Monoclinic GdAsP2 from first principles

The starting structure is that of SrP3 (C2/m), with Sr replaced by Gd, and the P on one of its sites replaced by As.

VASP relaxed the atoms and the lattice in PBE+U, with PBE PAW potentials (P, As, Gd), a 520 eV cutoff, Gaussian smearing of 0.1 eV, U = 6 eV on Gd f and 4×4×4 k-points along the computed cell's own vectors. The spins are collinear and spin–orbit coupling is left out, so no moment has an orbital part. An atom's moment is the part within a sphere round it, so the atoms' moments needn't add up to the cell's. In a test, a search of spin orders like the one below ended with antiparallel spins for three in four known antiferromagnets, and with parallel ones for seven in eight ferromagnets.

Computing times, on virtual CPUs of a shared server
Method | k-points | Work | Runs | Total CPU time
PBE+U (VASP) | 4×4×4 | 1 cell of 16 atoms, relaxed | 8 | 9.7 h
A total includes any relaxation, mostly from another method's geometry, and further runs for band edges, spin states, other properties or references, whose cells and meshes can differ.

The PBE+U formation energy is against the pure elements, each relaxed by the same method, and has no fitted corrections. In a test on known compounds, such values lay typically 0.05 eV per atom from measured enthalpies, and over 0.18 in one case of ten. It doesn't show whether the crystal is stable against other compounds.

The crystal is monoclinic (C2/m). Its 16-atom cell in extended XYZ format, in Å:
16
Lattice="5.5022 -3.7352 0.1482 5.5022 3.7352 0.1482 -1.7565 0 7.87" pbc="T T T"
P 6.226 -2.084 4.015
P 7.304 0 1.563
P 3.022 -2.084 4.152
P 5.654 0 3.125
P 1.944 0 6.604
P 6.226 2.084 4.015
P 3.594 0 5.041
P 3.022 2.084 4.152
As 2.443 -1.939 7.823
As 6.805 1.939 0.343
As 2.443 1.939 7.823
As 6.805 -1.939 0.343
Gd 10.084 0 2.462
Gd 2.881 0 2.118
Gd 6.367 0 6.049
Gd -0.836 0 5.704

Spin moments in μB, in the same order of atoms:
PBE+U: −0.01 −0.01 −0.02 0.00 −0.01 −0.01 0.00 −0.02 −0.01 −0.01 −0.01 −0.01 6.92 6.90 −6.90 6.91

Property | Method and value
Net spin moment of the 16-atom cell | PBE+U gives 14.22 μB
Formation energy | PBE+U gives −0.599 eV/atom
Volume | PBE+U gives 20.34 Å³ per atom

In PBE+U the state given has antiparallel spins that don't cancel, and no gap or one of under 0.1 eV. Its spins started with sizes of 7 μB on Gd. The crystal was first relaxed from a start with parallel spins, and two other patterns of signs were then tried at that geometry. The lower lay 2 meV per atom of Gd below the first state, so it was relaxed in its turn and is the one given. The first had parallel spins, with a net moment of 28.35 μB for this cell. So small a difference leaves the true order open. The relaxation kept the symmetry of the atoms and their starting spins. Any distortions of under 0.02 Å were then averaged out.